Relaxed structures: BaSb

The crystal structure of BaSb was changed from P-62m to C2/m, rocksalt or NiAs type. The composition was held, and the atoms and the lattice relaxed within each structure's symmetry.

BaSb (P-62m), relaxed in r2SCAN (VASP):
{"group": "P-62m", "cell": {"a": 9.323, "c": 6.972}, "sites": [["Ba", "3f", 0, 0.3132, 0], ["Ba", "3g", 0, 0.6479, 0.5], ["Sb", "2e", 0, 0, 0.2942], ["Sb", "4h", "1/3", "2/3", 0.2105]]}

BaSb (P-62m), relaxed in PBEsol (VASP):
{"group": "P-62m", "cell": {"a": 9.213, "c": 6.794}, "sites": [["Ba", "3f", 0, 0.3154, 0], ["Ba", "3g", 0, 0.6497, 0.5], ["Sb", "2e", 0, 0, 0.2894], ["Sb", "4h", "1/3", "2/3", 0.2154]]}

BaSb (P-62m), relaxed in r2SCAN+D4 (VASP):
{"group": "P-62m", "cell": {"a": 9.289, "c": 6.946}, "sites": [["Ba", "3f", 0, 0.3132, 0], ["Ba", "3g", 0, 0.6477, 0.5], ["Sb", "2e", 0, 0, 0.2938], ["Sb", "4h", "1/3", "2/3", 0.211]]}

BaSb (P-62m), relaxed in SCAN+rVV10 (VASP):
{"group": "P-62m", "cell": {"a": 9.281, "c": 6.903}, "sites": [["Ba", "3f", 0, 0.3141, 0], ["Ba", "3g", 0, 0.6485, 0.5], ["Sb", "2e", 0, 0, 0.2921], ["Sb", "4h", "1/3", "2/3", 0.2125]]}

BaSb (P-62m), relaxed in vdW-DF-cx (SIESTA):
{"group": "P-62m", "cell": {"a": 9.202, "c": 6.895}, "sites": [["Ba", "3f", 0, 0.3144, 0], ["Ba", "3g", 0, 0.648, 0.5], ["Sb", "2e", 0, 0, 0.2895], ["Sb", "4h", "1/3", "2/3", 0.2165]]}

BaSb (C2/m), relaxed in r2SCAN (VASP):
{"group": "C2/m", "cell": {"a": 12.629, "b": 4.878, "c": 5.323, "beta": 100.29}, "sites": [["Ba", "4i", 0.1247, 0, 0.2383], ["Sb", "4i", 0.0939, 0.5, 0.6986]]}

BaSb (C2/m), relaxed in SCAN+rVV10 (VASP):
{"group": "C2/m", "cell": {"a": 12.551, "b": 4.851, "c": 5.284, "beta": 100.33}, "sites": [["Ba", "4i", 0.1245, 0, 0.2383], ["Sb", "4i", 0.0943, 0.5, 0.7001]]}

BaSb (C2/m), relaxed in vdW-DF-cx (SIESTA):
{"group": "C2/m", "cell": {"a": 12.567, "b": 4.791, "c": 5.245, "beta": 100.64}, "sites": [["Ba", "4i", 0.1253, 0, 0.2389], ["Sb", "4i", 0.096, 0.5, 0.7074]]}

BaSb (Fm-3m), unstable to distortion according to a learned potential, relaxed in r2SCAN (VASP):
{"group": "Fm-3m", "cell": {"a": 7.089}, "sites": [["Ba", "4a", 0, 0, 0], ["Sb", "4b", 0, 0, 0.5]]}

BaSb (Fm-3m), unstable to distortion according to a learned potential, relaxed in PBEsol (VASP):
{"group": "Fm-3m", "cell": {"a": 6.951}, "sites": [["Ba", "4a", 0, 0, 0], ["Sb", "4b", 0, 0, 0.5]]}

BaSb (Fm-3m), unstable to distortion according to a learned potential, relaxed in SCAN+rVV10 (VASP):
{"group": "Fm-3m", "cell": {"a": 7.036}, "sites": [["Ba", "4a", 0, 0, 0], ["Sb", "4b", 0, 0, 0.5]]}

BaSb (Fm-3m), unstable to distortion according to a learned potential, relaxed in vdW-DF-cx (SIESTA):
{"group": "Fm-3m", "cell": {"a": 6.974}, "sites": [["Ba", "4a", 0, 0, 0], ["Sb", "4b", 0, 0, 0.5]]}

BaSb (P63/mmc), unstable to distortion according to a learned potential, relaxed in r2SCAN (VASP):
{"group": "P6_3/mmc", "cell": {"a": 4.631, "c": 9.504}, "sites": [["Ba", "2a", 0, 0, 0], ["Sb", "2c", "1/3", "2/3", 0.25]]}

BaSb (P63/mmc), unstable to distortion according to a learned potential, relaxed in PBEsol (VASP):
{"group": "P6_3/mmc", "cell": {"a": 4.491, "c": 9.483}, "sites": [["Ba", "2a", 0, 0, 0], ["Sb", "2c", "1/3", "2/3", 0.25]]}

BaSb (P63/mmc), unstable to distortion according to a learned potential, relaxed in r2SCAN+D4 (VASP):
{"group": "P6_3/mmc", "cell": {"a": 4.606, "c": 9.491}, "sites": [["Ba", "2a", 0, 0, 0], ["Sb", "2c", "1/3", "2/3", 0.25]]}

BaSb (P63/mmc), unstable to distortion according to a learned potential, relaxed in SCAN+rVV10 (VASP):
{"group": "P6_3/mmc", "cell": {"a": 4.563, "c": 9.539}, "sites": [["Ba", "2a", 0, 0, 0], ["Sb", "2c", "1/3", "2/3", 0.25]]}

BaSb (P63/mmc), unstable to distortion according to a learned potential, relaxed in vdW-DF-cx (SIESTA):
{"group": "P6_3/mmc", "cell": {"a": 4.545, "c": 9.434}, "sites": [["Ba", "2a", 0, 0, 0], ["Sb", "2c", "1/3", "2/3", 0.25]]}
